Crystal record: Cd2SnPbP3As (P1)

This crystal was built from Cd2Sn2P3Sb (C2) by replacing 50% of the Sn by Pb in an ordered pattern, then replacing Sb by As.

r2SCAN: meta-GGA DFT (VASP), gave the structure
HSE06: hybrid DFT (VASP), at the r2SCAN geometry
PBEsol: plane-wave DFT (VASP), relaxed for itself

Computing times, on virtual CPUs of a shared Intel Xeon server
Method | k-points | One run
r2SCAN (VASP) | 7×7×7 | not given
r2SCAN (GPAW) | 7×7×7 | 13 min on 8 CPUs
PBEsol (VASP) | 7×7×7 | not given
rMS-RPBEl (VASP) | 7×7×7 | not given
HSE06 (VASP) | 4×4×4 | not given
One run is the wall time to compute the 8-atom cell from scratch, at fixed geometry with those k-points, plus any analysis of its bands, orbitals and charges, which differs between methods.

Spin-orbit coupling is left out of the properties listed below, though the crystal holds Pb. The formation energy's elemental references include orthorhombic P.

Band gap (eV): r2SCAN gives 0.06, HSE06 gives 0.39, PBEsol gives 0.00
Formation energy (eV/atom): r2SCAN gives −0.089, PBEsol gives 0.014
Volume per atom (Å³): r2SCAN gives 26.97, PBEsol gives 26.52

The r2SCAN gap is so narrow that the bands may be crossed or inverted.

At 0 K, the machine-learned potential MACE-MPA-0 finds no imaginary vibration in a supercell of 64 atoms.

data_Cd2SnPbP3As
_symmetry_space_group_name_H-M 'P1'
_symmetry_Int_Tables_number 1
_cell_length_a 6.006
_cell_length_b 6.04
_cell_length_c 7.308
_cell_angle_alpha 65.72
_cell_angle_beta 65.75
_cell_angle_gamma 89.92
loop_
_atom_site_label
_atom_site_fract_x
_atom_site_fract_y
_atom_site_fract_z
P1 0.2271 0.5049 0.006
P2 0.988 0.75 0.4929
P3 0.4736 0.2565 0.4945
Cd1 0.1177 0.8703 0.7395
Cd2 0.8578 0.1316 0.2585
Pb1 0.602 0.3771 0.75
Sn1 0.3495 0.6211 0.2518
As1 0.7343 0.9884 0.0069